Relaxed structures: MgCo2

In MgCo2, the spins of the Co atoms were started parallel, alternating in sign from one plane of Co to the next, or absent. The atoms, the lattice and the sizes of the moments relaxed in each state.

MgCo2 (P63/mmc), spins ferromagnetic, relaxed in LDA (Quantum ESPRESSO):
{"group": "P6_3/mmc", "cell": {"a": 4.673, "c": 7.672}, "sites": [["Co", "2a", 0, 0, 0], ["Co", "6h", 0.1706, 0.3413, 0.75], ["Mg", "4f", "1/3", "2/3", 0.0639]]}

MgCo2 (P63/mmc), spins alternating (11-20) planes, relaxed in LDA (Quantum ESPRESSO):
{"group": "P6_3/mmc", "cell": {"a": 4.634, "c": 7.617}, "sites": [["Co", "2a", 0, 0, 0], ["Co", "6h", 0.1706, 0.3412, 0.25], ["Mg", "4f", "1/3", "2/3", 0.5657]]}

MgCo2 (P63/mmc), no spin, relaxed in LDA (Quantum ESPRESSO):
{"group": "P6_3/mmc", "cell": {"a": 4.632, "c": 7.603}, "sites": [["Co", "2a", 0, 0, 0], ["Co", "6h", 0.1706, 0.3412, 0.75], ["Mg", "4f", "1/3", "2/3", 0.0659]]}
